Relaxed structures: MoAl2

Hydrostatic pressure was applied to MoAl2. The atoms and the lattice relaxed at each pressure.

MoAl2 (I41/amd), at 2 GPa, relaxed in PBE (Quantum ESPRESSO):
{"group": "I4_1/amd", "origin": 2, "cell": {"a": 3.881, "c": 23.944}, "sites": [["Al", "8e", 0, 0.25, 0.1241], ["Al", "8e", 0, 0.25, 0.7874], ["Mo", "8e", 0, 0.25, 0.3001]]}

MoAl2 (I41/amd), at 4 GPa, relaxed in PBE (Quantum ESPRESSO):
{"group": "I4_1/amd", "origin": 2, "cell": {"a": 3.864, "c": 23.85}, "sites": [["Al", "8e", 0, 0.25, 0.1241], ["Al", "8e", 0, 0.25, 0.7875], ["Mo", "8e", 0, 0.25, 0.3]]}

MoAl2 (I41/amd), at 6 GPa, relaxed in PBE (Quantum ESPRESSO):
{"group": "I4_1/amd", "origin": 2, "cell": {"a": 3.847, "c": 23.764}, "sites": [["Al", "8e", 0, 0.25, 0.1241], ["Al", "8e", 0, 0.25, 0.7876], ["Mo", "8e", 0, 0.25, 0.2999]]}
